Relaxed structures: La2ScFeO6

Hydrostatic pressure was applied to La2ScFeO6. The atoms and the lattice relaxed at each pressure.

La2ScFeO6 (R-3), spin-polarized, relaxed in r2SCAN (VASP):
{"group": "R-3", "cell": {"a": 5.691, "c": 13.627}, "sites": [["Fe", "3a", 0, 0, 0], ["La", "6c", 0, 0, 0.2476], ["O", "18f", 0.0076, 0.4219, 0.7495], ["Sc", "3b", 0, 0, 0.5]]}

La2ScFeO6 (R-3), at 5 GPa, spin-polarized, relaxed in PBEsol (VASP) (doubtful):
{"group": "R-3", "cell": {"a": 5.517, "c": 13.106}, "sites": [["Fe", "3a", 0, 0, 0], ["La", "6c", 0, 0, 0.2472], ["O", "18f", 0.014, 0.4429, 0.7478], ["Sc", "3b", 0, 0, 0.5]]}

La2ScFeO6 (R-3), at 10 GPa, spin-polarized, relaxed in r2SCAN (VASP) (doubtful: the run may have ended in a false, metastable or unconverged electronic or spin state):
{"group": "R-3", "cell": {"a": 5.518, "c": 13.122}, "sites": [["Fe", "3a", 0, 0, 0], ["La", "6c", 0, 0, 0.2476], ["O", "18f", 0.0135, 0.4419, 0.7479], ["Sc", "3b", 0, 0, 0.5]]}

La2ScFeO6 (R-3), at 10 GPa, spin-polarized, relaxed in PBEsol (VASP):
{"group": "R-3", "cell": {"a": 5.478, "c": 12.996}, "sites": [["Fe", "3a", 0, 0, 0], ["La", "6c", 0, 0, 0.2475], ["O", "18f", 0.0137, 0.4441, 0.7477], ["Sc", "3b", 0, 0, 0.5]]}

La2ScFeO6 (R-3), at 20 GPa, spin-polarized, relaxed in PBEsol (VASP) (doubtful):
{"group": "R-3", "cell": {"a": 5.409, "c": 12.813}, "sites": [["Fe", "3a", 0, 0, 0], ["La", "6c", 0, 0, 0.2479], ["O", "18f", 0.0133, 0.4465, 0.7475], ["Sc", "3b", 0, 0, 0.5]]}
